Relaxed structures: ZnSnO3

The outermost plane of O on both faces of a (001) film of ZnSnO3 was replaced by S or Se. The film has 20 atoms in its cell. They relaxed, at the in-plane lattice that an earlier step gave it.

A (001) film of ZnSnO3, about 12 Å thick, relaxed in PBEsol:
20
Lattice="6.625 0 0 -0.7896 3.1366 0 0 0 23.527" pbc="T T F"
O 3.7 2.599 6.477
O -0.092 1.644 7.211
Sn 4.581 1.153 7.507
Zn 1.126 0.283 7.601
O 2.743 0.691 8.561
O 4.428 2.782 9.12
Sn 2.571 2.315 10.006
O 0.631 1.827 10.17
Zn 0.039 0.01 10.447
O 3.359 0.845 11.2
O 5.327 3.009 12.327
Zn 2.811 0.708 13.08
O 1.429 2.028 13.357
Sn 6.115 1.539 13.521
O 4.258 1.072 14.407
O 0.107 0.027 14.966
Zn 1.724 0.434 15.926
Sn 4.104 2.701 16.02
O 2.153 2.21 16.316
O 4.986 1.255 17.05

A (001) film of ZnSnO3, about 12 Å thick, with S for the outermost O, relaxed in PBEsol:
20
Lattice="6.625 0 0 -0.7896 3.1366 0 0 0 23.572" pbc="T T F"
S 3.297 2.498 6.041
O -0.092 1.644 7.227
Zn 1.25 0.315 7.423
Sn 4.58 1.153 7.571
O 2.712 0.683 8.658
O 4.405 2.777 9.084
Sn 2.521 2.302 10.065
O 0.59 1.816 10.264
Zn 0.007 0.002 10.45
O 3.398 0.856 11.231
O 5.287 2.999 12.341
Zn 2.843 0.716 13.122
O 1.471 2.038 13.308
Sn 6.165 1.552 13.508
O 4.281 1.078 14.488
O 0.138 0.035 14.914
Sn 4.106 2.701 16.001
Zn 1.6 0.403 16.149
O 2.153 2.21 16.345
S 5.389 1.357 17.531

A (001) film of ZnSnO3, about 12 Å thick, with Se for the outermost O, relaxed in PBEsol:
20
Lattice="6.625 0 0 -0.7896 3.1366 0 0 0 23.572" pbc="T T F"
Se 3.15 2.461 5.919
O -0.079 1.648 7.178
Zn 1.338 0.337 7.274
Sn 4.615 1.162 7.603
O 2.724 0.686 8.649
O 4.419 2.78 9.065
Sn 2.506 2.299 10.059
O 0.579 1.813 10.267
Zn 0.008 0.002 10.462
O 3.405 0.857 11.22
O 5.281 2.997 12.352
Zn 2.843 0.716 13.11
O 1.482 2.041 13.305
Sn 6.18 1.556 13.513
O 4.267 1.074 14.507
O 0.127 0.032 14.923
Sn 4.071 2.693 15.969
Zn 1.512 0.381 16.298
O 2.14 2.206 16.394
Se 5.535 1.393 17.653
